Orthorhombic Sr2NiP from first principles

Sr2NiP was modelled from Ca2NiP (Amm2) by replacing Ca by Sr.

Structure relaxed by r2SCAN in our DFT code. Relaxed separately: PBEsol (our DFT code).

Computing times, on virtual CPUs of a shared AMD EPYC server
Method | k-points | One run
r2SCAN (our DFT code) | 9×9×9 | 87 s on 1 CPU
PBEsol (our DFT code) | 9×9×9 | 50 s on 1 CPU
LAK (VASP) | 9×9×9 | not given
HSE06 (our DFT code) | 7×7×7 | 67 s on 4 CPUs
HSE12s (our DFT code) | 7×7×7 | 71 s on 4 CPUs
PBEsol+DMFT (w2dynamics) | 8×8×8 | not given
One run is the wall time to compute the 4-atom cell from scratch, at fixed geometry with those k-points, plus any analysis of its bands, orbitals and charges, which differs between methods. DMFT's k-points and times are for primitive cells, which can have fewer atoms, and one run covers its bands and all the iterations of its loop.

The properties listed below are for a state with no moment on Ni. The formation energy's elemental references include orthorhombic P. The plasma energy is the unscreened one, from the bands' slopes on the Fermi surface, which was sampled on a fine grid of its own, and not on the k-mesh. It is not the plasmon's energy, which is shifted by transitions between bands. Among metals that have been measured, Drude fits to optical data mostly come within 10% of such values for simple and noble metals. They are up to about 40% lower for transition metals and their compounds, and lower still for strongly correlated ones. The mean over directions is a root mean square. The resistivity is only the part that phonons cause in a perfect, ordered crystal, by the Boltzmann equation with harmonic phonons and no thermal expansion. In tests, half of 74 compounds measured 1.1 to 2 times r2SCAN's value, or 1.2 to 2.1 times PBEsol's, in part from their defects. A quarter measured more, carbides often several times as much, and a few about a third less than was computed. With a mean free path under about 3 nm a real metal's resistivity begins to saturate. That is left out, and may be why PBEsol puts titanium's and vanadium's about 25% high. The mean over directions is the inverse of the mean conductivity, and is near a polycrystal's value.

{"space_group": "Amm2 (No. 38)", "abc_angstrom": [4.199, 4.525, 10.686], "angles": [90, 90, 90], "sites": [["P", "2b", 0.5, 0, 0.4029], ["Sr", "2a", 0, 0, 0.9964], ["Sr", "2b", 0.5, 0, 0.7121], ["Ni", "2a", 0, 0, 0.3209]]}

Formation energy (eV/atom): r2SCAN gives −0.664, PBEsol gives −0.619
Volume per atom (Å³): r2SCAN gives 25.38, PBEsol gives 24.45
Resistivity from phonons at 300 K (mean over directions), in μΩ cm: PBEsol gives 107.4
Drude plasma energy (mean over directions), in eV: r2SCAN gives 2.46, PBEsol gives 2.56

It has no band gap in r2SCAN. It has none in HSE06 or HSE12s either. Dynamical mean-field theory (PBEsol+DMFT in w2dynamics; U = 8.5 eV and J = 0.93 eV on Ni d; a static U of 2 eV on P p) describes the paramagnet at 600 K. Such results depend on U and J, and some true Mott insulators stay metals. The paramagnet is a Fermi liquid. It has a mass enhancement of 1.1 and no large unscreened d moment.

At 0 K, PBEsol finds no imaginary vibration in a supercell of 108 atoms.